Relaxed structures: Sn3Si5Ge8

In Sn3Si5Ge8, one Ge atom in 24 (site 5 of 8) was replaced by As or Sb. All runs used one cell of 48 atoms, in which the atoms and the lattice relaxed.

Sn3Si5Ge8 (R3m), relaxed in HSE06:
{"group": "R3m", "cell": {"a": 4.073, "c": 80.172}, "sites": [["Ge", "3a", 0, 0, 0.0284], ["Ge", "3a", 0, 0, 0.1588], ["Ge", "3a", 0, 0, 0.2831], ["Ge", "3a", 0, 0, 0.4074], ["Ge", "3a", 0, 0, 0.5316], ["Ge", "3a", 0, 0, 0.6559], ["Ge", "3a", 0, 0, 0.7799], ["Ge", "3a", 0, 0, 0.9041], ["Si", "3a", 0, 0, 0.5015], ["Si", "3a", 0, 0, 0.6258], ["Si", "3a", 0, 0, 0.75], ["Si", "3a", 0, 0, 0.8743], ["Si", "3a", 0, 0, 0.9986], ["Sn", "3a", 0, 0, 0.1258], ["Sn", "3a", 0, 0, 0.2501], ["Sn", "3a", 0, 0, 0.3744]]}

Sn3Si5Ge8 (R3m), relaxed in HSE12s:
{"group": "R3m", "cell": {"a": 4.069, "c": 80.099}, "sites": [["Ge", "3a", 0, 0, 0.0959], ["Ge", "3a", 0, 0, 0.2201], ["Ge", "3a", 0, 0, 0.3441], ["Ge", "3a", 0, 0, 0.4684], ["Ge", "3a", 0, 0, 0.5926], ["Ge", "3a", 0, 0, 0.7169], ["Ge", "3a", 0, 0, 0.8412], ["Ge", "3a", 0, 0, 0.9716], ["Si", "3a", 0, 0, 0.0014], ["Si", "3a", 0, 0, 0.1257], ["Si", "3a", 0, 0, 0.25], ["Si", "3a", 0, 0, 0.3742], ["Si", "3a", 0, 0, 0.4985], ["Sn", "3a", 0, 0, 0.6256], ["Sn", "3a", 0, 0, 0.7499], ["Sn", "3a", 0, 0, 0.8742]]}

As substituting for Ge (site 5 of 8) in Sn3Si5Ge8 (R3m), 1 in 24, relaxed in r2SCAN:
48
Lattice="0.0018 -7.0719 -0.0003 -6.1218 -3.5344 -0.0006 -2.0426 -1.1793 -26.6655" pbc="T T T"
Si -6.122 -8.25 -26.549
Si -4.082 -4.714 -26.548
Si -2.042 -1.179 -26.549
Ge -6.123 -5.893 -25.805
Ge -2.041 -5.894 -25.805
Ge -4.083 -2.357 -25.805
Si -6.123 -5.893 -23.395
Si -2.042 -5.894 -23.395
Si -4.083 -2.358 -23.395
Ge -4.083 -7.072 -22.657
Ge -6.124 -3.536 -22.657
Ge -2.042 -3.537 -22.656
Sn -4.081 -7.071 -20.009
Sn -6.122 -3.535 -20.009
Sn -2.041 -3.536 -20.006
Ge -6.121 -8.25 -19
Ge -2.04 -8.25 -19
Ge -4.083 -4.715 -18.999
Si -6.12 -8.251 -16.614
Si -2.04 -8.248 -16.613
Si -4.084 -4.716 -16.612
Ge -6.128 -5.896 -15.879
Ge -2.041 -5.888 -15.878
Ge -4.077 -2.36 -15.878
Si -4.12 -9.403 -13.477
Si -6.082 -5.869 -13.478
Si -2.038 -5.941 -13.477
Ge -4.082 -7.07 -12.704
Ge -6.122 -3.536 -12.704
As -2.041 -3.536 -12.726
Sn -4.081 -7.071 -10.066
Sn -6.123 -3.535 -10.066
Sn -2.041 -3.536 -10.017
Ge -6.108 -8.258 -9.052
Ge -2.04 -8.235 -9.052
Ge -4.096 -4.723 -9.051
Si -6.124 -8.247 -6.661
Si -4.077 -4.711 -6.661
Si -2.04 -1.182 -6.66
Ge -6.121 -5.891 -5.928
Ge -2.04 -5.893 -5.928
Ge -4.082 -2.356 -5.928
Sn -6.122 -5.892 -3.276
Sn -2.04 -5.893 -3.277
Sn -4.082 -2.357 -3.277
Ge -4.081 -7.072 -2.271
Ge -6.123 -3.535 -2.271
Ge -2.042 -3.536 -2.27

As substituting for Ge (site 5 of 8) in Sn3Si5Ge8 (R3m), 1 in 24, relaxed in PBEsol (doubtful: it relaxed to a cell whose proportions differ from the given one's by over 8%):
48
Lattice="0.0022 -7.0585 -0.0004 -6.1095 -3.5273 -0.0008 -2.0392 -1.1773 -26.6284" pbc="T T T"
Si -6.109 -8.234 -26.506
Si -4.074 -4.705 -26.505
Si -2.038 -1.176 -26.505
Ge -6.111 -5.882 -25.768
Ge -2.036 -5.882 -25.768
Ge -4.074 -2.352 -25.768
Si -6.112 -5.882 -23.36
Si -2.038 -5.883 -23.36
Si -4.076 -2.353 -23.36
Ge -4.075 -7.059 -22.629
Ge -6.113 -3.529 -22.629
Ge -2.039 -3.531 -22.625
Sn -4.072 -7.057 -19.987
Sn -6.109 -3.528 -19.987
Sn -2.036 -3.529 -19.979
Ge -6.107 -8.235 -18.97
Ge -2.035 -8.232 -18.97
Ge -4.076 -4.706 -18.969
Si -6.106 -8.236 -16.585
Si -2.036 -8.231 -16.585
Si -4.078 -4.708 -16.584
Ge -6.118 -5.886 -15.86
Ge -2.037 -5.874 -15.859
Ge -4.067 -2.357 -15.859
Si -4.104 -9.389 -13.46
Si -6.076 -5.861 -13.462
Si -2.034 -5.921 -13.46
Ge -4.073 -7.057 -12.691
Ge -6.11 -3.529 -12.691
As -2.037 -3.529 -12.708
Sn -4.073 -7.058 -10.059
Sn -6.111 -3.528 -10.059
Sn -2.038 -3.53 -10.008
Ge -6.095 -8.243 -9.037
Ge -2.036 -8.218 -9.037
Ge -4.09 -4.715 -9.036
Si -6.112 -8.23 -6.648
Si -4.068 -4.702 -6.648
Si -2.036 -1.18 -6.648
Ge -4.072 -9.41 -5.924
Ge -6.108 -5.88 -5.923
Ge -2.036 -5.882 -5.924
Sn -6.11 -5.881 -3.278
Sn -2.037 -5.883 -3.279
Sn -4.075 -2.352 -3.279
Ge -4.074 -7.059 -2.263
Ge -6.112 -3.529 -2.263
Ge -2.039 -3.53 -2.262

As substituting for Ge (site 5 of 8) in Sn3Si5Ge8 (R3m), 1 in 24, relaxed in HSE06:
48
Lattice="0.0023 -7.0743 -0.0002 -6.1231 -3.5351 -0.0004 -2.0423 -1.1791 -26.6711" pbc="T T T"
Si -6.122 -8.252 -26.555
Si -4.082 -4.715 -26.554
Si -2.041 -1.179 -26.555
Ge -6.123 -5.894 -25.812
Ge -2.04 -5.895 -25.812
Ge -4.083 -2.357 -25.812
Si -6.124 -5.894 -23.399
Si -2.041 -5.896 -23.398
Si -4.084 -2.358 -23.398
Ge -4.082 -7.074 -22.66
Ge -6.125 -3.536 -22.66
Ge -2.042 -3.538 -22.658
Sn -4.08 -7.073 -20.013
Sn -6.123 -3.535 -20.013
Sn -2.04 -3.536 -20.009
Ge -6.121 -8.252 -19.006
Ge -2.039 -8.252 -19.006
Ge -4.083 -4.716 -19.005
Si -6.12 -8.254 -16.615
Si -2.04 -8.25 -16.615
Si -4.085 -4.717 -16.613
Ge -6.129 -5.897 -15.881
Ge -2.04 -5.889 -15.879
Ge -4.078 -2.36 -15.879
Si -4.117 -9.406 -13.475
Si -6.085 -5.872 -13.477
Si -2.037 -5.939 -13.475
Ge -4.082 -7.072 -12.702
Ge -6.123 -3.537 -12.702
As -2.041 -3.537 -12.727
Sn -4.081 -7.073 -10.068
Sn -6.124 -3.535 -10.068
Sn -2.041 -3.537 -10.025
Ge -6.11 -8.259 -9.058
Ge -2.04 -8.238 -9.058
Ge -4.096 -4.723 -9.057
Si -6.125 -8.249 -6.663
Si -4.077 -4.712 -6.663
Si -2.04 -1.183 -6.663
Ge -6.121 -5.893 -5.928
Ge -2.04 -5.895 -5.928
Ge -4.083 -2.357 -5.928
Sn -6.123 -5.894 -3.278
Sn -2.04 -5.895 -3.279
Sn -4.083 -2.357 -3.279
Ge -4.082 -7.074 -2.275
Ge -6.124 -3.536 -2.275
Ge -2.042 -3.537 -2.275

As substituting for Ge (site 5 of 8) in Sn3Si5Ge8 (R3m), 1 in 24, relaxed in HSE12s:
48
Lattice="0.0017 -7.0663 -0.0003 -6.117 -3.5317 -0.0005 -2.0407 -1.1782 -26.6429" pbc="T T T"
Si -6.117 -8.243 -26.528
Si -4.079 -4.711 -26.527
Si -2.04 -1.178 -26.527
Ge -6.118 -5.888 -25.784
Ge -2.039 -5.889 -25.784
Ge -4.079 -2.355 -25.784
Si -6.119 -5.888 -23.374
Si -2.04 -5.889 -23.373
Si -4.08 -2.356 -23.373
Ge -4.079 -7.066 -22.634
Ge -6.119 -3.533 -22.634
Ge -2.041 -3.534 -22.632
Sn -4.077 -7.065 -19.991
Sn -6.117 -3.532 -19.991
Sn -2.039 -3.533 -19.986
Ge -6.115 -8.244 -18.985
Ge -2.038 -8.242 -18.985
Ge -4.08 -4.711 -18.984
Si -6.114 -8.245 -16.596
Si -2.039 -8.241 -16.596
Si -4.081 -4.712 -16.595
Ge -6.124 -5.892 -15.862
Ge -2.039 -5.882 -15.861
Ge -4.073 -2.359 -15.861
Si -4.112 -9.398 -13.459
Si -6.083 -5.867 -13.461
Si -2.036 -5.93 -13.459
Ge -4.079 -7.065 -12.689
Ge -6.117 -3.534 -12.689
As -2.04 -3.533 -12.713
Sn -4.078 -7.066 -10.058
Sn -6.118 -3.532 -10.058
Sn -2.04 -3.533 -10.017
Ge -6.104 -8.25 -9.051
Ge -2.038 -8.23 -9.051
Ge -4.092 -4.718 -9.05
Si -6.12 -8.24 -6.658
Si -4.073 -4.707 -6.658
Si -2.039 -1.182 -6.658
Ge -6.116 -5.887 -5.923
Ge -2.038 -5.889 -5.923
Ge -4.079 -2.354 -5.923
Sn -6.117 -5.887 -3.276
Sn -2.039 -5.889 -3.276
Sn -4.079 -2.355 -3.276
Ge -4.078 -7.066 -2.274
Ge -6.118 -3.532 -2.274
Ge -2.04 -3.533 -2.274

Sb substituting for Ge (site 5 of 8) in Sn3Si5Ge8 (R3m), 1 in 24, relaxed in r2SCAN:
48
Lattice="0.0024 -7.0964 -0.0005 -6.142 -3.5461 -0.0009 -2.0504 -1.1838 -26.732" pbc="T T T"
Si -6.143 -8.278 -26.611
Si -4.096 -4.73 -26.605
Si -2.049 -1.183 -26.61
Ge -4.095 -9.461 -25.87
Ge -6.143 -5.913 -25.87
Ge -2.047 -5.915 -25.869
Si -4.096 -9.461 -23.459
Si -6.144 -5.913 -23.459
Si -2.048 -5.916 -23.459
Ge -4.096 -7.097 -22.722
Ge -6.145 -3.548 -22.722
Ge -2.05 -3.55 -22.731
Sn -4.095 -7.096 -20.071
Sn -6.143 -3.547 -20.071
Sn -2.048 -3.548 -20.084
Ge -6.148 -8.276 -19.075
Ge -4.091 -4.728 -19.074
Ge -2.05 -1.189 -19.074
Si -6.147 -8.276 -16.689
Si -4.091 -4.728 -16.687
Si -2.049 -1.188 -16.688
Ge -4.104 -9.456 -15.966
Ge -6.135 -5.908 -15.966
Ge -2.048 -5.925 -15.966
Si -4.228 -9.382 -13.566
Si -2.046 -6.069 -13.565
Si -6.008 -5.835 -13.566
Ge -4.095 -7.096 -12.742
Ge -6.144 -3.548 -12.742
Sb -2.049 -3.549 -12.744
Sn -4.094 -7.096 -10.084
Sn -6.143 -3.547 -10.084
Sn -2.047 -3.548 -9.899
Ge -6.105 -8.299 -9.035
Ge -2.046 -8.236 -9.034
Ge -4.133 -4.752 -9.034
Si -6.132 -8.281 -6.641
Si -2.045 -8.269 -6.641
Si -4.102 -4.734 -6.641
Ge -6.146 -5.915 -5.916
Ge -2.046 -5.907 -5.915
Ge -4.09 -2.367 -5.915
Sn -6.145 -5.914 -3.264
Sn -2.046 -5.91 -3.263
Sn -4.092 -2.366 -3.263
Ge -4.095 -7.096 -2.268
Ge -6.143 -3.547 -2.268
Ge -2.048 -3.548 -2.259

Sb substituting for Ge (site 5 of 8) in Sn3Si5Ge8 (R3m), 1 in 24, relaxed in PBEsol (doubtful: it relaxed to a cell whose proportions differ from the given one's by over 8%):
48
Lattice="0.003 -7.0827 -0.0005 -6.1293 -3.5388 -0.0011 -2.0467 -1.1817 -26.6955" pbc="T T T"
Si -6.13 -8.262 -26.569
Si -4.087 -4.721 -26.561
Si -2.045 -1.181 -26.568
Ge -4.086 -9.442 -25.834
Ge -6.131 -5.901 -25.834
Ge -2.043 -5.904 -25.834
Si -4.088 -9.443 -23.425
Si -6.131 -5.901 -23.425
Si -2.044 -5.905 -23.425
Ge -4.088 -7.083 -22.694
Ge -6.133 -3.541 -22.694
Ge -2.047 -3.543 -22.703
Sn -2.044 -3.541 -20.062
Sn -4.086 -7.081 -20.048
Sn -6.13 -3.54 -20.048
Ge -6.135 -8.259 -19.048
Ge -4.083 -4.719 -19.046
Ge -2.046 -1.187 -19.047
Si -6.133 -8.26 -16.663
Si -4.084 -4.719 -16.661
Si -2.045 -1.185 -16.662
Ge -4.093 -9.439 -15.95
Ge -6.125 -5.898 -15.95
Ge -2.044 -5.911 -15.949
Si -4.215 -9.366 -13.551
Si -2.041 -6.053 -13.55
Si -6 -5.825 -13.551
Ge -4.086 -7.081 -12.725
Ge -6.131 -3.54 -12.725
Sb -2.045 -3.542 -12.723
Sn -4.085 -7.082 -10.077
Sn -6.13 -3.539 -10.077
Sn -2.043 -3.541 -9.885
Ge -6.089 -8.285 -9.019
Ge -2.042 -8.217 -9.018
Ge -4.127 -4.744 -9.018
Si -6.119 -8.265 -6.628
Si -2.04 -8.253 -6.627
Si -4.093 -4.725 -6.627
Ge -6.134 -5.903 -5.91
Ge -2.042 -5.895 -5.909
Ge -4.081 -2.363 -5.909
Sn -6.133 -5.902 -3.264
Sn -2.042 -5.898 -3.263
Sn -4.084 -2.362 -3.263
Ge -4.087 -7.082 -2.261
Ge -6.131 -3.54 -2.261
Ge -2.044 -3.542 -2.251

Sb substituting for Ge (site 5 of 8) in Sn3Si5Ge8 (R3m), 1 in 24, relaxed in HSE06:
48
Lattice="0.0029 -7.0987 -0.0004 -6.1433 -3.5468 -0.0008 -2.0503 -1.1837 -26.7326" pbc="T T T"
Si -6.143 -8.28 -26.611
Si -4.096 -4.731 -26.606
Si -2.049 -1.183 -26.611
Ge -4.095 -9.463 -25.871
Ge -6.144 -5.914 -25.871
Ge -2.047 -5.917 -25.871
Si -4.096 -9.464 -23.458
Si -6.144 -5.914 -23.458
Si -2.048 -5.918 -23.457
Ge -4.097 -7.098 -22.72
Ge -2.05 -3.55 -22.728
Ge -6.146 -3.549 -22.72
Sn -4.095 -7.097 -20.07
Sn -6.144 -3.548 -20.07
Sn -2.048 -3.549 -20.083
Ge -6.148 -8.278 -19.076
Ge -4.092 -4.729 -19.075
Ge -2.05 -1.189 -19.075
Si -6.147 -8.278 -16.685
Si -4.092 -4.73 -16.683
Si -2.05 -1.188 -16.684
Ge -4.103 -9.46 -15.964
Ge -6.137 -5.91 -15.964
Ge -2.048 -5.925 -15.964
Si -4.223 -9.387 -13.56
Si -2.045 -6.066 -13.56
Si -6.014 -5.839 -13.561
Ge -4.096 -7.097 -12.738
Ge -6.145 -3.549 -12.738
Sb -2.049 -3.55 -12.745
Sn -4.094 -7.097 -10.085
Sn -6.144 -3.547 -10.085
Sn -2.047 -3.549 -9.909
Ge -6.107 -8.301 -9.04
Ge -2.046 -8.24 -9.04
Ge -4.132 -4.752 -9.04
Si -6.134 -8.283 -6.643
Si -2.045 -8.273 -6.643
Si -4.101 -4.735 -6.643
Ge -6.147 -5.916 -5.917
Ge -2.046 -5.909 -5.916
Ge -4.091 -2.368 -5.916
Sn -6.145 -5.915 -3.266
Sn -2.046 -5.912 -3.265
Sn -4.093 -2.366 -3.265
Ge -4.095 -7.098 -2.272
Ge -6.144 -3.548 -2.272
Ge -2.048 -3.549 -2.264

Sb substituting for Ge (site 5 of 8) in Sn3Si5Ge8 (R3m), 1 in 24, relaxed in HSE12s:
48
Lattice="0.0025 -7.0908 -0.0003 -6.1371 -3.5433 -0.0006 -2.0477 -1.1823 -26.7038" pbc="T T T"
Si -6.137 -8.271 -26.583
Si -4.091 -4.726 -26.578
Si -2.047 -1.182 -26.583
Ge -4.091 -9.453 -25.843
Ge -6.138 -5.908 -25.843
Ge -2.045 -5.91 -25.842
Si -4.092 -9.453 -23.432
Si -6.138 -5.908 -23.432
Si -2.046 -5.911 -23.432
Ge -4.092 -7.09 -22.694
Ge -6.139 -3.545 -22.694
Ge -2.047 -3.546 -22.702
Sn -2.046 -3.545 -20.059
Sn -4.09 -7.089 -20.047
Sn -6.137 -3.544 -20.047
Ge -6.141 -8.269 -19.055
Ge -4.087 -4.724 -19.053
Ge -2.047 -1.187 -19.054
Si -6.141 -8.269 -16.666
Si -4.088 -4.724 -16.665
Si -2.047 -1.187 -16.665
Ge -4.099 -9.45 -15.945
Ge -6.131 -5.904 -15.945
Ge -2.046 -5.918 -15.945
Si -4.217 -9.378 -13.544
Si -2.043 -6.057 -13.544
Si -6.009 -5.834 -13.545
Ge -4.092 -7.09 -12.724
Ge -6.138 -3.545 -12.724
Sb -2.047 -3.546 -12.732
Sn -4.09 -7.09 -10.074
Sn -6.138 -3.544 -10.074
Sn -2.046 -3.545 -9.901
Ge -6.102 -8.291 -9.032
Ge -2.044 -8.232 -9.032
Ge -4.127 -4.747 -9.032
Si -6.128 -8.274 -6.638
Si -2.043 -8.264 -6.638
Si -4.097 -4.73 -6.638
Ge -6.141 -5.91 -5.911
Ge -2.044 -5.903 -5.91
Ge -4.087 -2.365 -5.91
Sn -6.139 -5.909 -3.263
Sn -2.044 -5.906 -3.262
Sn -4.089 -2.364 -3.262
Ge -4.091 -7.09 -2.271
Ge -6.138 -3.544 -2.271
Ge -2.046 -3.545 -2.263
